Cs2KRbAgAuP2 (P1)

This crystal was built from CsRbAuP (P21/m) by replacing 50% of the Rb by K in an ordered pattern, then replacing 50% of the Au by Ag in an ordered pattern.

How was it computed?
Our DFT code relaxed the cell in r2SCAN, with our DFT code's soft PAW datasets, plane waves to 500 eV, Gaussian smearing of 0.02 eV. That geometry also served for G0W0@HSE06 (VASP). A copy was also relaxed with PBEsol (our DFT code).

Computing times, on virtual CPUs of a shared AMD EPYC server
Method | k-points | One run
r2SCAN (our DFT code) | 4×4×4 | 1.8 min on 1 CPU
PBEsol (our DFT code) | 4×4×4 | 70 s on 1 CPU
TPSS (Quantum ESPRESSO) | 4×4×4 | not given
rMGGAC (VASP) | 4×4×4 | not given
B1WC (VASP) | 2×2×2 | not given
HSE06 (Quantum ESPRESSO) | 2×2×2 | not given
G0W0@HSE06 (VASP) | 2×2×2 | not given
evGW0@r2SCAN (VASP) | 2×2×2 | not given
One run is the wall time to compute the 8-atom cell from scratch, at fixed geometry with those k-points, plus any analysis of its bands, orbitals and charges, which differs between methods.

The G0W0@HSE06 gap is rough, as its basis and k-mesh aren't fully converged. The formation energy's elemental references include orthorhombic P.

Where are the atoms?
The crystal is triclinic (P1). Its primitive cell in fractional coordinates:
a, b, c = 6.807, 6.25, 6.377 Å; α, β, γ = 90.18°, 107.55°, 90.14°
P 0.7446 0.7527 0.7929
P 0.2578 0.2462 0.216
K 0.4972 0.7529 0.1922
Rb 0.4951 0.2493 0.8045
Cs 0.1794 0.7519 0.5467
Cs 0.8194 0.2477 0.4492
Ag 0.0033 0.4989 0.9998
Au 0.0032 0.0005 0.9987

What is known of its stability?
At 0 K, r2SCAN finds no imaginary vibration at the zone centre.

What does the calculation predict?
Property | Method and value
Band gap (eV) | r2SCAN gives 1.17, G0W0@HSE06 gives 1.98, PBEsol gives 0.87
Formation energy (eV/atom) | r2SCAN gives −0.499, PBEsol gives −0.392
Volume per atom (Å³) | r2SCAN gives 32.33, PBEsol gives 30.97
Bulk modulus (GPa) | PBEsol gives 22
Harmonic-mean hole mass (m_e) | r2SCAN gives 1.73, PBEsol gives 1.42
Shear modulus (GPa) | PBEsol gives 9

The self-consistent evGW0@r2SCAN in the program VASP gives a band gap of 1.86 eV.